Relaxed structures: RuSi

In RuSi, every Si atom was replaced by Al or Ge. Each began in the structure of RuSi, and the atoms and the lattice relaxed within its symmetry.

RuAl (P213), relaxed in PBE:
{"group": "P2_13", "cell": {"a": 4.833}, "sites": [["Al", "4a", 0.1529, 0.3471, 0.6529], ["Ru", "4a", 0.1419, 0.1419, 0.1419]]}

RuGe (P213), held on the lattice of RuSi, relaxed in PBE:
{"group": "P2_13", "cell": {"a": 4.736}, "sites": [["Ge", "4a", 0.1603, 0.3397, 0.6603], ["Ru", "4a", 0.1356, 0.1356, 0.1356]]}
